Relaxed structures: Zn3SnTe4

In Zn3SnTe4, every Te atom was replaced by S or Se. Each began in the structure of Zn3SnTe4, and the atoms and the lattice relaxed within its symmetry.

Zn3SnTe4 (I-42m), relaxed in HSE06 (our DFT code):
{"group": "I-42m", "cell": {"a": 6.432, "c": 12.704}, "sites": [["Sn", "2b", 0, 0, 0.5], ["Te", "8i", 0.2227, 0.2227, 0.863], ["Zn", "2a", 0, 0, 0], ["Zn", "4d", 0, 0.5, 0.25]]}

Zn3SnTe4 (I-42m), relaxed in AM05 (VASP):
{"group": "I-42m", "cell": {"a": 6.375, "c": 12.609}, "sites": [["Sn", "2b", 0, 0, 0.5], ["Te", "8i", 0.222, 0.222, 0.8627], ["Zn", "2a", 0, 0, 0], ["Zn", "4d", 0, 0.5, 0.25]]}

Zn3SnTe4 (I-42m), relaxed in SCAN0 (VASP):
{"group": "I-42m", "cell": {"a": 6.375, "c": 12.583}, "sites": [["Sn", "2b", 0, 0, 0.5], ["Te", "8i", 0.2216, 0.2216, 0.8626], ["Zn", "2a", 0, 0, 0], ["Zn", "4d", 0, 0.5, 0.25]]}

Zn3SnS4 (I-42m), relaxed in PBEsol (our DFT code):
{"group": "I-42m", "cell": {"a": 5.663, "c": 11.014}, "sites": [["S", "8i", 0.2173, 0.2173, 0.86], ["Sn", "2b", 0, 0, 0.5], ["Zn", "2a", 0, 0, 0], ["Zn", "4d", 0, 0.5, 0.25]]}

Zn3SnS4 (I-42m), relaxed in r2SCAN (our DFT code):
{"group": "I-42m", "cell": {"a": 5.711, "c": 11.06}, "sites": [["S", "8i", 0.2173, 0.2173, 0.8601], ["Sn", "2b", 0, 0, 0.5], ["Zn", "2a", 0, 0, 0], ["Zn", "4d", 0, 0.5, 0.25]]}

Zn3SnSe4 (I-42m), relaxed in HSE06 (our DFT code):
{"group": "I-42m", "cell": {"a": 6.0, "c": 11.759}, "sites": [["Se", "8i", 0.2207, 0.2207, 0.8618], ["Sn", "2b", 0, 0, 0.5], ["Zn", "2a", 0, 0, 0], ["Zn", "4d", 0, 0.5, 0.25]]}

Zn3SnSe4 (I-42m), relaxed in AM05 (VASP):
{"group": "I-42m", "cell": {"a": 5.949, "c": 11.679}, "sites": [["Se", "8i", 0.2202, 0.2202, 0.8616], ["Sn", "2b", 0, 0, 0.5], ["Zn", "2a", 0, 0, 0], ["Zn", "4d", 0, 0.5, 0.25]]}

Zn3SnSe4 (I-42m), relaxed in SCAN0 (VASP):
{"group": "I-42m", "cell": {"a": 5.945, "c": 11.643}, "sites": [["Se", "8i", 0.2195, 0.2195, 0.8613], ["Sn", "2b", 0, 0, 0.5], ["Zn", "2a", 0, 0, 0], ["Zn", "4d", 0, 0.5, 0.25]]}
